Pb2MgSn2S5 (R-3m)

This crystal was derived from Pb2CdSn2S5 (R-3m; itself made from PbS by substitution) by replacing Cd by Mg.

How was it computed?
r2SCAN: meta-GGA DFT, gave the structure
HSE06: hybrid DFT, relaxed for itself
PBEsol: plane-wave DFT, relaxed for itself
r2SCAN+SOC: meta-GGA DFT, relaxed for itself

Computing times, on virtual CPUs of a shared AMD EPYC server
Method | k-points | One run
r2SCAN | 9×9×9 | 1.9 min on 1 CPU
PBEsol | 9×9×9 | 76 s on 1 CPU
r2SCAN+SOC | 9×9×9 | 75 s on 4 CPUs
HSE06 | 4×4×4 | 49 s on 2 CPUs
HISS | 4×4×4 | 48 s on 2 CPUs
One run is the wall time to compute the 10-atom cell from scratch, at fixed geometry with those k-points, plus any analysis of its bands, orbitals and charges, which differs between methods. Semilocal runs correct the energies, forces and stresses of HSE06 and HISS for a coarse k-mesh, and a single run's time leaves them out.

The formation energy's elemental references include the S8 molecule. The HSE06 k-mesh is coarse, which can put its gap about 0.05 eV off. The density of states is a broadened average over interpolated bands, and can be 20% or more from the value at the Fermi level itself.

Where are the atoms?
data_Pb2MgSn2S5
_symmetry_space_group_name_H-M 'R-3m'
_symmetry_Int_Tables_number 166
_cell_length_a 4.068
_cell_length_b 4.068
_cell_length_c 50.447
_cell_angle_alpha 90
_cell_angle_beta 90
_cell_angle_gamma 120
loop_
_atom_site_label
_atom_site_fract_x
_atom_site_fract_y
_atom_site_fract_z
S1 0 0 0.0953
S2 0 0 0.5
S3 0 0 0.3061
Mg1 0 0 0
Sn1 0 0 0.3954
Pb1 0 0 0.2022

What is known of its stability?
At 0 K, r2SCAN finds no imaginary vibration at the zone centre.

What does the calculation predict?
Property | r2SCAN | HSE06 | PBEsol | r2SCAN+SOC
Band gap (eV) | 0.13 | 0.32 | 0.00 | 0.00
Formation energy (eV/atom) | −0.728 | −0.636 | −0.667 | −0.675
Volume per atom (Å³) | 24.10 | 24.04 | 23.36 | 24.01
Bulk modulus (GPa) | n/a | n/a | 63 | n/a
Density of states at E_F (states/eV per atom) | n/a | n/a | 0.03 | 0.03
Shear modulus (GPa) | n/a | n/a | 31 | n/a
Debye temperature from elasticity (K) | n/a | n/a | 267 | n/a